CuZnAl4 (I422)

This crystal was built from NiZnAl4 (I422; itself made from Al2Cu by substitution) by replacing Ni by Cu.

Structure relaxed by PBEsol in the program Quantum ESPRESSO. Relaxed separately: the machine-learned potential PET-OMAD-S.

Computing times, on virtual CPUs of a shared server
Method | k-points | One run
PBEsol (Quantum ESPRESSO) | 10×10×10 | 86 s on 6 CPUs
PET-OMAD-S | n/a | under 1 s on 1 CPU
One run is the wall time to compute the 6-atom cell from scratch, at fixed geometry with those k-points, plus any analysis of its bands, orbitals and charges, which differs between methods.

The density of states is a broadened average over interpolated bands, and can be 20% or more from the value at the Fermi level itself.

data_CuZnAl4
_symmetry_space_group_name_H-M 'I422'
_symmetry_Int_Tables_number 97
_cell_length_a 6.109
_cell_length_b 6.109
_cell_length_c 4.863
_cell_angle_alpha 90
_cell_angle_beta 90
_cell_angle_gamma 90
loop_
_atom_site_label
_atom_site_fract_x
_atom_site_fract_y
_atom_site_fract_z
Al1 0.1548 0.3452 0.25
Cu1 0 0 0.5
Zn1 0 0 0

At 0 K, PBEsol in the program GPAW finds no imaginary vibration at the zone centre.

Property | PBEsol | PET-OMAD-S
Formation energy (eV/atom) | −0.069 | −0.059
Volume per atom (Å³) | 15.12 | 15.22
Bulk modulus (GPa) | n/a | 90
Density of states at E_F (states/eV per atom) | 0.28 | n/a
Highest phonon at Γ (cm⁻¹) | n/a | 304

It has no band gap in PBEsol.